Relaxed structures: Al2SeS

In Al2SeS, one Se atom in 8 was replaced by As, Br or Sb. All runs used one cell of 32 atoms, in which the atoms and the lattice relaxed.

As substituting for Se in Al2SeS (P-6m2), 1 in 8, relaxed in PBE+D3(BJ) (Quantum ESPRESSO):
{"group": "P3m1", "cell": {"a": 7.31, "c": 15.763}, "sites": [["Al", "1a", 0, 0, 0.4175], ["Al", "1a", 0, 0, 0.5799], ["Al", "1b", "1/3", "2/3", 0.083], ["Al", "1b", "1/3", "2/3", 0.9201], ["Al", "3d", 0.009, 0.5045, 0.4169], ["Al", "3d", 0.3336, 0.1668, 0.9197], ["Al", "3d", 0.3337, 0.1669, 0.0826], ["Al", "3d", 0.5008, 0.0016, 0.5797], ["As", "1b", "1/3", "2/3", 0.337], ["S", "1a", 0, 0, 0.1462], ["S", "1a", 0, 0, 0.8556], ["S", "3d", 0.0001, 0.5, 0.1466], ["S", "3d", 0.0002, 0.5001, 0.8555], ["Se", "1b", "1/3", "2/3", 0.6554], ["Se", "3d", 0.333, 0.1665, 0.657], ["Se", "3d", 0.3348, 0.1674, 0.3437]]}

Br substituting for Se in Al2SeS (P-6m2), 1 in 8, spin-polarized, relaxed in PBE+D3(BJ) (Quantum ESPRESSO):
{"group": "P3m1", "cell": {"a": 7.256, "c": 16.058}, "sites": [["Al", "1a", 0, 0, 0.4208], ["Al", "1a", 0, 0, 0.5798], ["Al", "1b", "1/3", "2/3", 0.0786], ["Al", "1b", "1/3", "2/3", 0.919], ["Al", "3d", 0.3334, 0.1667, 0.9193], ["Al", "3d", 0.3335, 0.1667, 0.079], ["Al", "3d", 0.5002, 0.0004, 0.5813], ["Al", "3d", 0.5194, 0.0389, 0.4248], ["Br", "1b", "1/3", "2/3", 0.3489], ["S", "1a", 0, 0, 0.1433], ["S", "1a", 0, 0, 0.8553], ["S", "3d", 0.0004, 0.5002, 0.1435], ["S", "3d", 0.5001, 0.0002, 0.855], ["Se", "1b", "1/3", "2/3", 0.6572], ["Se", "3d", 0.3285, 0.1643, 0.3398], ["Se", "3d", 0.3321, 0.166, 0.6564]]}

Sb substituting for Se in Al2SeS (P-6m2), 1 in 8, relaxed in PBE+D3(BJ) (Quantum ESPRESSO):
{"group": "P3m1", "cell": {"a": 7.259, "c": 16.307}, "sites": [["Al", "1a", 0, 0, 0.4244], ["Al", "1a", 0, 0, 0.582], ["Al", "1b", "1/3", "2/3", 0.0759], ["Al", "1b", "1/3", "2/3", 0.9185], ["Al", "3d", 0.0052, 0.5026, 0.4274], ["Al", "3d", 0.3316, 0.1658, 0.0756], ["Al", "3d", 0.3319, 0.166, 0.9182], ["Al", "3d", 0.5006, 0.0013, 0.5841], ["S", "1a", 0, 0, 0.1406], ["S", "1a", 0, 0, 0.8541], ["S", "3d", 0.5001, 0.0002, 0.8555], ["S", "3d", 0.5007, 0.0013, 0.1385], ["Sb", "1b", "1/3", "2/3", 0.3228], ["Se", "1b", "1/3", "2/3", 0.6583], ["Se", "3d", 0.3316, 0.1658, 0.6585], ["Se", "3d", 0.3351, 0.1676, 0.3501]]}
